Relaxed structures: MoGaO4

Films of MoGaO4 with (110) faces were cut to different thicknesses. Each has the bulk's composition, and bare surfaces. Indices refer to the conventional cell of the ordered crystal (I41md). On the tetragonal axes of the simpler crystal in which Ga and Mo aren't told apart, (110) is of the type {100}. The in-plane lattice was held at the bulk's, and all atoms relaxed.

The (110) surface of MoGaO4 (I41md), 4.6 Å film, spin-polarized, relaxed in r2SCAN:
12
Lattice="5.488 0.1035 0 -2.0666 5.0851 0 0 0 17.1011" pbc="T T F"
O 3.784 3.149 6.44
O 2.279 0.403 6.47
Mo -0.424 3.969 7.283
Ga 3.46 1.478 7.559
O -0.269 1.979 8.078
O 1.398 4.533 8.292
O -1.346 4.482 8.809
O 2.475 2.031 9.023
Ga 0.716 1.427 9.542
Mo 2.32 4.02 9.819
O 5.023 0.455 10.631
O 1.04 3.097 10.662

The (110) surface of MoGaO4 (I41md), 4.6 Å film, spin-polarized, relaxed in PBEsol:
12
Lattice="5.4861 0.0005 0 -2.1605 5.0427 0 0 0 17.1011" pbc="T T F"
O 2.278 0.312 6.427
O 3.685 3.014 6.436
Mo -0.499 3.898 7.327
Ga 3.437 1.401 7.529
O -0.253 1.981 8.056
O 1.295 4.471 8.317
O -1.448 4.471 8.784
O 2.49 1.981 9.045
Ga 0.694 1.401 9.573
Mo 2.244 3.898 9.774
O 5.021 0.312 10.674
O 0.942 3.014 10.665

The (110) surface of MoGaO4 (I41md), 6.9 Å film, spin-polarized, relaxed in r2SCAN:
18
Lattice="5.488 0.1035 0 -2.0666 5.0851 0 0 0 19.3911" pbc="T T F"
O 3.976 2.982 6.442
O 2.232 0.304 6.47
Mo -0.353 3.914 7.325
Ga 3.654 1.337 7.606
O -0.149 1.956 8.2
O 1.54 4.555 8.203
O -1.278 4.537 8.833
O 2.515 2.068 8.864
Ga 0.89 1.35 9.696
Mo 2.537 3.848 9.696
O 0.91 3.126 10.527
O 4.673 0.612 10.558
O 1.857 0.633 11.191
O 3.58 3.209 11.188
Ga -0.21 3.886 11.785
Mo 3.736 1.217 12.067
O -0.6 2.172 12.921
O 1.175 4.829 12.949

The (110) surface of MoGaO4 (I41md), 6.9 Å film, spin-polarized, relaxed in PBEsol (doubtful):
18
Lattice="5.4861 0.0005 0 -2.1605 5.0427 0 0 0 19.3911" pbc="T T F"
O 2.246 0.242 6.443
O 3.941 2.847 6.422
Mo -0.417 3.853 7.378
Ga 3.639 1.229 7.561
O -0.145 1.952 8.172
O 1.46 4.398 8.17
O -1.359 4.501 8.829
O 2.524 1.959 8.871
Ga 0.876 1.328 9.696
Mo 2.458 3.728 9.696
O 0.807 3.091 10.52
O 4.672 0.524 10.562
O 1.851 0.636 11.22
O 3.468 3.075 11.221
Ga -0.304 3.828 11.83
Mo 3.706 1.134 12.013
O -0.663 2.16 12.948
O 1.065 4.744 12.969

The (110) surface of MoGaO4 (I41md), 9.2 Å film, spin-polarized, relaxed in r2SCAN:
24
Lattice="5.488 0.1035 0 -2.0666 5.0851 0 0 0 21.6811" pbc="T T F"
O 3.91 3.066 6.445
O 2.19 0.32 6.483
Mo -0.411 3.942 7.356
Ga 3.58 1.356 7.638
O -0.208 2.003 8.166
O 1.494 4.565 8.219
O -1.335 4.576 8.796
O 2.432 2.089 8.869
Ga 0.786 1.412 9.716
Mo 2.476 3.875 9.742
O 4.678 0.661 10.524
O 0.867 3.157 10.57
O 1.901 0.614 11.112
O 3.644 3.204 11.157
Mo 3.509 1.333 11.939
Ga -0.248 3.954 11.966
O 1.398 4.632 12.812
O -0.302 2.034 12.885
O 2.527 2.023 13.462
O -1.242 4.545 13.515
Ga 2.546 3.898 14.044
Mo 0.622 1.4 14.325
O 4.943 0.523 15.236
O 1.157 2.863 15.198

The (110) surface of MoGaO4 (I41md), 9.2 Å film, spin-polarized, relaxed in PBEsol:
24
Lattice="5.4861 0.0005 0 -2.1605 5.0427 0 0 0 21.6811" pbc="T T F"
O 2.223 0.27 6.427
O 3.851 2.921 6.415
Mo -0.476 3.886 7.364
Ga 3.545 1.27 7.583
O -0.216 2 8.13
O 1.374 4.439 8.215
O -1.441 4.537 8.767
O 2.419 2.015 8.86
Ga 0.758 1.371 9.69
Mo 2.394 3.777 9.741
O 4.645 0.573 10.514
O 0.806 3.094 10.581
O 1.886 0.573 11.1
O 3.565 3.094 11.167
Mo 3.475 1.256 11.94
Ga -0.322 3.892 11.991
O 1.339 4.536 12.821
O -0.36 2.016 12.914
O 2.454 1.917 13.466
O -1.296 4.521 13.551
Ga 2.465 3.792 14.099
Mo 0.604 1.364 14.317
O 4.931 0.399 15.267
O 1.142 2.791 15.254
